Relaxed structures: ZrSnS4

The amount of Nb in ZrSnS4 was varied, by putting it in place of one Zr atom in cells of 36 and 24 atoms. In each cell the atoms and the lattice relaxed.

ZrSnS4 (P-3m1), relaxed in PBE+D3(BJ) (VASP):
{"group": "P-3m1", "cell": {"a": 3.651, "c": 23.019}, "sites": [["S", "2d", "1/3", "2/3", 0.1906], ["S", "2d", "1/3", "2/3", 0.4392], ["S", "2d", "1/3", "2/3", 0.6871], ["S", "2d", "1/3", "2/3", 0.9383], ["Sn", "2c", 0, 0, 0.1261], ["Zr", "2c", 0, 0, 0.3761]]}

Nb substituting for Zr in ZrSnS4 (P-3m1), 16.7% Nb, spin-polarized, relaxed in PBE+D3(BJ) (VASP):
{"group": "P31m", "cell": {"a": 6.274, "c": 23.024}, "sites": [["Nb", "1a", 0, 0, 0.3751], ["S", "3c", 0, 0.3227, 0.4389], ["S", "3c", 0, 0.3334, 0.6865], ["S", "3c", 0, 0.3334, 0.9386], ["S", "3c", 0, 0.3338, 0.1929], ["S", "3c", 0, 0.6667, 0.5589], ["S", "3c", 0, 0.6667, 0.8088], ["S", "3c", 0, 0.667, 0.0631], ["S", "3c", 0, 0.6763, 0.3124], ["Sn", "1a", 0, 0, 0.1281], ["Sn", "1a", 0, 0, 0.8737], ["Sn", "2b", "1/3", "2/3", 0.1279], ["Sn", "2b", "1/3", "2/3", 0.8737], ["Zr", "1a", 0, 0, 0.6227], ["Zr", "2b", "1/3", "2/3", 0.376], ["Zr", "2b", "1/3", "2/3", 0.6227]]}

Nb substituting for Zr in ZrSnS4 (P-3m1), 25% Nb, relaxed in PBE+D3(BJ) (VASP):
24
Lattice="3.6159 0 0 -1.808 3.1315 0 0 0 45.9931" pbc="T T T"
S 1.808 1.044 1.523
Sn 0 0 3.019
S 0 2.088 4.515
S 1.808 1.044 7.216
Nb 0 0 8.631
S 0 2.088 10.046
S 1.808 1.044 12.777
Zr 0 0 14.247
S 0 2.088 15.717
S 1.808 1.044 18.526
Sn 0 0 20.021
S 0 2.088 21.517
S 1.808 1.044 24.378
Sn 0 0 25.874
S 0 2.088 27.369
S 1.808 1.044 30.181
Zr 0 0 31.651
S 0 2.088 33.12
S 1.808 1.044 35.907
Zr 0 0 37.376
S 0 2.088 38.847
S 1.808 1.044 41.658
Sn 0 0 43.152
S 0 2.088 44.648
